Relaxed structures: RbTlIn2I4

One point defect at a time was put into RbTlIn2I4: I vacancy (next to 3 In, 1 Rb and 2 Tl); In-on-Tl antisite. The perfect cell has 32 atoms. Its lattice was held, and the atoms relaxed.

RbTlIn2I4 (P2/m), relaxed in HSE06:
{"group": "P2/m", "cell": {"a": 8.771, "b": 5.067, "c": 8.777, "beta": 109.45}, "sites": [["I", "2m", 0.2558, 0, 0.7478], ["I", "2n", 0.2596, 0.5, 0.2576], ["In", "1e", 0.5, 0.5, 0], ["In", "1g", 0.5, 0, 0.5], ["Rb", "1a", 0, 0, 0], ["Tl", "1f", 0, 0.5, 0.5]]}

A neutral I vacancy (next to 3 In, 1 Rb and 2 Tl) in RbTlIn2I4 (P2/m), 32-atom cell, spin-polarized, relaxed in HSE06:
31
Lattice="5.8455 0 8.2779 -2.9257 10.1343 8.2747 -2.9257 -10.1343 8.2747" pbc="T T T"
In 2.53 0 4.658
In 1.447 -1.938 7.882
In 1.447 1.938 7.882
Rb -2.877 -5.088 8.284
Rb -2.907 0 8.321
Rb -2.877 5.088 8.284
I 2.883 0 10.175
I -1.395 -7.568 10.508
I -1.443 -2.509 10.472
I -1.443 2.509 10.472
I -1.395 7.568 10.508
Tl 4.319 -2.761 12.285
Tl 4.319 2.761 12.285
In -0.026 -5.019 12.415
Tl -4.362 -2.486 12.391
In 0.012 0 12.434
Tl -4.362 2.486 12.391
In -0.026 5.019 12.415
I -2.915 -5.085 14.339
I -2.915 5.085 14.339
I 1.335 -7.719 14.512
I 1.444 -2.516 14.473
I -2.733 0 14.511
I 1.444 2.516 14.473
I 1.335 7.719 14.512
In -1.41 -2.522 16.616
Rb -5.676 0 16.617
In -1.41 2.522 16.616
I -0.099 0 18.556
I 0.023 -4.997 18.711
I 0.023 4.997 18.711

A neutral I vacancy (next to 3 In, 1 Rb and 2 Tl) in RbTlIn2I4 (P2/m), 32-atom cell, spin-polarized, relaxed in PBEsol:
31
Lattice="5.6866 0 8.0431 -2.837 9.8298 8.0334 -2.837 -9.8298 8.0334" pbc="T T T"
Tl -1.392 -2.438 4.018
Tl -1.392 2.438 4.018
In 2.189 0 4.548
In 1.417 -2.351 7.916
Rb -2.684 0 7.941
In 1.417 2.351 7.916
Rb -2.804 -5.003 8.047
Rb -2.804 5.003 8.047
I 2.776 -4.763 10.03
I 2.809 0 10.016
I 2.776 4.763 10.03
I -1.328 -2.465 10.105
I -1.328 2.465 10.105
I -1.31 -7.463 10.229
I -1.31 7.463 10.229
In 0.039 0 12.047
In 0.023 -4.903 12.053
In 0.023 4.903 12.053
I 1.325 -7.447 13.947
I 1.325 7.447 13.947
I -2.758 -4.937 14.01
I 1.371 -2.473 14.029
I -2.73 0 13.995
I 1.371 2.473 14.029
I -2.758 4.937 14.01
In -1.367 -2.434 16.113
Rb -5.612 0 16.052
In -1.367 2.434 16.113
I 0.01 0 18.028
Tl 1.415 -2.449 20.024
Tl 1.415 2.449 20.024

A neutral I vacancy (next to 3 In, 1 Rb and 2 Tl) in RbTlIn2I4 (P2/m), 32-atom cell, spin-polarized, relaxed in r2SCAN:
31
Lattice="5.8016 0 8.2184 -2.9039 10.0572 8.2152 -2.9039 -10.0572 8.2152" pbc="T T T"
In 2.408 0 4.684
In 1.418 -1.922 7.808
In 1.418 1.922 7.808
Rb -2.856 -5.065 8.224
Rb -2.815 0 8.237
Rb -2.856 5.065 8.224
I 2.88 0 10.081
I 2.922 -5.035 10.353
I -1.426 -2.511 10.409
I -1.426 2.511 10.409
I 2.922 5.035 10.353
I -1.386 -7.517 10.454
I -1.386 7.517 10.454
Tl 4.295 -2.677 12.23
Tl 4.295 2.677 12.23
In -0.015 -4.983 12.328
In 0.031 0 12.334
In -0.015 4.983 12.328
I -2.892 -5.037 14.228
I -2.892 5.037 14.228
I 1.324 -7.673 14.391
I 1.41 -2.494 14.395
I -2.688 0 14.375
I 1.41 2.494 14.395
I 1.324 7.673 14.391
In -1.393 -2.516 16.498
Rb -5.603 0 16.481
In -1.393 2.516 16.498
I -0.09 0 18.4
Tl 1.454 -2.464 20.507
Tl 1.454 2.464 20.507

A neutral In-on-Tl antisite in RbTlIn2I4 (P2/m), 32-atom cell, relaxed in HSE06:
{"group": "C2/m", "cell": {"a": 17.543, "b": 20.269, "c": 10.134, "beta": 125.25}, "sites": [["I", "4i", 0.2491, 0.5, 0.2577], ["I", "4i", 0.2499, 0.5, 0.7412], ["I", "8j", 0.004, 0.1251, 0.2519], ["I", "8j", 0.0041, 0.3757, 0.2535], ["I", "8j", 0.2489, 0.2501, 0.2574], ["In", "2a", 0, 0, 0], ["In", "2b", 0, 0.5, 0], ["In", "2d", 0, 0.5, 0.5], ["In", "4g", 0, 0.2508, 0], ["In", "8j", 0.2499, 0.125, 0.4997], ["Rb", "8j", 0.25, 0.3751, 0.9997], ["Tl", "2c", 0, 0, 0.5], ["Tl", "4h", 0, 0.2501, 0.5]]}

A neutral In-on-Tl antisite in RbTlIn2I4 (P2/m), 32-atom cell, relaxed in PBEsol:
{"group": "C2/m", "cell": {"a": 17.039, "b": 19.66, "c": 9.85, "beta": 125.29}, "sites": [["I", "4i", 0.2488, 0, 0.7381], ["I", "4i", 0.2499, 0, 0.2606], ["I", "8j", 0.005, 0.1242, 0.2557], ["I", "8j", 0.005, 0.3748, 0.2576], ["I", "8j", 0.2487, 0.2499, 0.7381], ["In", "2a", 0, 0, 0], ["In", "2c", 0, 0, 0.5], ["In", "2d", 0, 0.5, 0.5], ["In", "4h", 0, 0.2489, 0.5], ["In", "8j", 0.2499, 0.375, 0.5001], ["Rb", "8j", 0.25, 0.3751, 0.9998], ["Tl", "2b", 0, 0.5, 0], ["Tl", "4g", 0, 0.25, 0]]}

A neutral In-on-Tl antisite in RbTlIn2I4 (P2/m), 32-atom cell, relaxed in r2SCAN:
{"group": "C2/m", "cell": {"a": 17.411, "b": 20.114, "c": 10.06, "beta": 125.24}, "sites": [["I", "4i", 0.2491, 0.5, 0.258], ["I", "4i", 0.2499, 0.5, 0.7409], ["I", "8j", 0.0042, 0.1252, 0.252], ["I", "8j", 0.0042, 0.3757, 0.2537], ["I", "8j", 0.249, 0.2501, 0.2577], ["In", "2a", 0, 0, 0], ["In", "2b", 0, 0.5, 0], ["In", "2d", 0, 0.5, 0.5], ["In", "4g", 0, 0.2509, 0], ["In", "8j", 0.2499, 0.125, 0.4997], ["Rb", "8j", 0.25, 0.3751, 0.9998], ["Tl", "2c", 0, 0, 0.5], ["Tl", "4h", 0, 0.2501, 0.5]]}
